Relaxed structures: Ti6Al2C

Films of Ti6Al2C with (111) faces were cut to different thicknesses. Each has the bulk's composition, and bare surfaces. Indices refer to the conventional cell of the ordered crystal (Fm-3m). The in-plane lattice was held at the bulk's, and all atoms relaxed.

The (111) surface of Ti6Al2C (Fm-3m), 4.7 Å film, spin-polarized, relaxed in PBEsol:
9
Lattice="5.7718 0 0 -2.8859 4.9985 0 0 0 15.4072" pbc="T T F"
Al 0 0 6.513
Ti 2.886 0.017 6.531
Ti 1.457 2.491 6.531
Ti 4.314 2.491 6.531
C 0 3.332 7.704
Ti 0 1.649 8.876
Al 2.886 1.666 8.894
Ti -1.457 4.174 8.876
Ti 1.457 4.174 8.876

The (111) surface of Ti6Al2C (Fm-3m), 9.4 Å film, spin-polarized, relaxed in PBEsol:
18
Lattice="5.7718 0 0 -2.8859 4.9985 0 0 0 20.1197" pbc="T T F"
Al 0 0 6.455
Ti 2.886 0.01 6.539
Ti 1.452 2.494 6.539
Ti 4.32 2.494 6.539
C 0 3.332 7.701
Ti 0 1.633 8.912
Al 2.886 1.666 8.852
Ti -1.471 4.182 8.912
Ti 1.471 4.182 8.912
Ti 1.415 0.817 11.207
Ti 4.357 0.817 11.207
Ti 2.886 3.365 11.207
Al 0 3.332 11.268
C 2.886 1.666 12.419
Ti -1.434 2.504 13.581
Ti 1.434 2.504 13.581
Ti 0 4.988 13.581
Al 0 0 13.664

The (111) surface of Ti6Al2C (Fm-3m), 14.1 Å film, spin-polarized, relaxed in PBEsol:
27
Lattice="5.7718 0 0 -2.8859 4.9985 0 0 0 24.8323" pbc="T T F"
Al 0 0 6.45
Ti 2.886 0.009 6.54
Ti 1.45 2.495 6.54
Ti 4.321 2.495 6.54
C 0 3.332 7.702
Al 2.886 1.666 8.845
Ti 0 1.629 8.904
Ti -1.475 4.184 8.904
Ti 1.475 4.184 8.904
Ti 1.422 0.821 11.194
Ti 4.35 0.821 11.194
Al 0 3.332 11.245
Ti 2.886 3.356 11.194
C 2.886 1.666 12.416
Al 0 0 13.587
Ti -1.422 2.511 13.638
Ti 1.422 2.511 13.638
Ti 0 4.975 13.638
Ti 0 1.703 15.928
Ti -1.411 4.147 15.928
Ti 1.411 4.147 15.928
Al 2.886 1.666 15.987
C 0 0 17.13
Ti 1.45 0.837 18.292
Ti 4.321 0.837 18.292
Ti 2.886 3.324 18.292
Al 0 3.332 18.383

The (111) surface of Ti6Al2C (Fm-3m), 18.9 Å film, spin-polarized, relaxed in PBEsol:
36
Lattice="5.7718 0 0 -2.8859 4.9985 0 0 0 29.5448" pbc="T T F"
Al 0 0 6.452
Ti 2.886 0.006 6.541
Ti 1.448 2.496 6.541
Ti 4.324 2.496 6.541
C 0 3.332 7.708
Ti 0 1.623 8.902
Al 2.886 1.666 8.853
Ti -1.48 4.187 8.902
Ti 1.48 4.187 8.902
Ti 1.418 0.819 11.203
Ti 4.354 0.819 11.203
Al 0 3.332 11.232
Ti 2.886 3.361 11.203
C 2.886 1.666 12.423
Al 0 0 13.589
Ti -1.412 2.517 13.621
Ti 1.412 2.517 13.621
Ti 0 4.963 13.621
Ti 0 1.702 15.924
Ti -1.412 4.147 15.924
Ti 1.412 4.147 15.924
Al 2.886 1.666 15.956
C 0 0 17.122
Ti 1.468 0.847 18.341
Ti 4.304 0.847 18.341
Al 0 3.332 18.313
Ti 2.886 3.304 18.341
Ti 2.886 0.043 20.643
Ti 1.48 2.478 20.643
Ti 4.291 2.478 20.643
Al 0 0 20.692
C 0 3.332 21.837
Ti 0 1.661 23.003
Ti -1.448 4.168 23.003
Ti 1.448 4.168 23.003
Al 2.886 1.666 23.093
